Relaxed structures: WMoTe4

In WMoTe4, one W atom in 6 was replaced by V or Bi. All runs used one cell of 36 atoms, in which the atoms and the lattice relaxed.

WMoTe4 (Cm), relaxed in rVV10:
{"group": "Cm", "cell": {"a": 14.393, "b": 3.605, "c": 6.244, "beta": 98.33}, "sites": [["Mo", "2a", 0.0002, 0.5, 0.8325], ["Te", "2a", 0.1281, 0.5, 0.2091], ["Te", "2a", 0.1283, 0, 0.7098], ["Te", "2a", 0.3719, 0.5, 0.6241], ["Te", "2a", 0.3723, 0, 0.1237], ["W", "2a", 0.0003, 0, 0.3344]]}

V substituting for W in WMoTe4 (Cm), 1 in 6, relaxed in rVV10:
36
Lattice="6.2004 5.4344 6.147 -6.2004 5.4344 -6.147 -7.9382 -5.4344 6.2847" pbc="T T T"
V -6.486 5.434 -4.071
Te -4.985 1.813 -1.752
Te -5.018 5.434 -1.782
Mo -6.924 3.612 -0.95
Te -1.9 1.79 0.802
Te -1.945 5.434 0.773
Te -1.9 9.079 0.802
Te -9.002 0 0.852
Te -9.008 3.622 0.861
Te -5.419 0 1.351
Te -5.417 3.622 1.36
W -0.285 3.647 2.073
W -7.355 5.434 2.15
W -0.285 7.222 2.073
W -7.355 -1.808 2.151
W -7.355 1.808 2.151
Te -2.333 0 3.873
Te -2.371 3.622 3.892
Te -2.371 7.247 3.892
Te -9.449 -1.806 3.96
Te -9.449 1.806 3.96
Te 1.216 3.621 4.395
Te -5.847 -1.805 4.465
Te -5.847 1.805 4.465
Te -5.855 5.434 4.469
Mo -7.788 -3.609 5.225
Mo -7.791 0 5.244
Mo -0.724 1.823 5.197
Mo -7.788 3.609 5.225
Mo -0.72 5.434 5.173
Te -2.808 1.813 7.008
Te 0.784 1.812 7.507
Te -6.326 -3.645 7.577
Te -6.277 0 7.563
Te -6.326 3.645 7.577
Te -3.242 0 10.114
